Relaxed structures: LiCrO2

In LiCrO2, one O atom in 16 was replaced by N or F. All runs used one cell of 32 atoms, in which the atoms and the lattice relaxed.

N substituting for O in LiCrO2 (C2/m), 1 in 16, spin-polarized, relaxed in PBE:
32
Lattice="5.873 0 0 -2.9365 1.6464 -4.86 0 8.2482 4.8659" pbc="T T T"
Li -2.925 1.661 -4.84
Li -0.011 1.661 -4.84
O -1.468 2.486 -3.529
O 1.468 2.503 -3.539
Cr 1.468 0.828 -2.447
Cr 0.048 3.347 -2.37
Cr 2.888 3.347 -2.37
Cr -1.468 5.772 -2.421
Cr 1.468 5.754 -2.431
N 1.468 4.038 -1.367
O -0.011 1.629 -1.346
O 2.947 1.629 -1.346
O -1.468 4.11 -1.3
O -0.002 6.576 -1.329
O 2.939 6.576 -1.329
Li 1.468 2.409 0.032
Li 4.405 2.457 -0.008
Li 0.009 4.952 0.001
Li 2.927 4.952 0.001
Li -1.468 7.429 -0.004
Li 1.468 7.428 -0.003
O 0.004 3.308 1.33
O 2.932 3.308 1.33
O 1.468 5.793 1.328
O 4.405 5.801 1.331
O 0.006 8.267 1.315
O 2.93 8.267 1.315
Cr -0.003 6.602 2.43
Cr 2.939 6.602 2.43
Cr -1.468 9.067 2.415
O 1.468 7.404 3.531
O 4.405 7.398 3.537

F substituting for O in LiCrO2 (C2/m), 1 in 16, spin-polarized, relaxed in PBE:
32
Lattice="5.9117 0 0 -2.9558 1.6171 -4.8924 0 8.2797 4.9613" pbc="T T T"
O -1.478 2.425 -3.677
O 1.478 2.478 -3.589
Cr -1.478 0.836 -2.479
Cr -0.025 3.231 -2.533
Cr 2.98 3.231 -2.533
Cr -1.478 5.746 -2.401
O 0.016 1.604 -1.351
O 2.94 1.604 -1.351
O -1.478 4.05 -1.358
O -0.005 6.554 -1.28
O 2.96 6.554 -1.28
F 1.478 4.25 -0.913
Li 1.478 2.406 -0.009
Li 4.434 2.497 -0.023
Li -0.058 4.972 0.093
Li 3.014 4.972 0.093
Li 1.478 7.42 0.067
Li -1.478 7.452 0.055
O -0.025 3.355 1.391
O 2.981 3.355 1.391
O 1.478 5.828 1.413
O 4.434 5.789 1.386
O -0.004 8.277 1.395
O 2.96 8.277 1.395
Cr 4.434 4.178 2.502
Cr 0.005 6.612 2.507
Cr 2.951 6.612 2.507
Cr 1.478 9.086 2.499
O 1.478 7.407 3.602
O 4.434 7.42 3.597
Li -0.007 8.267 4.919
Li 2.963 8.267 4.919
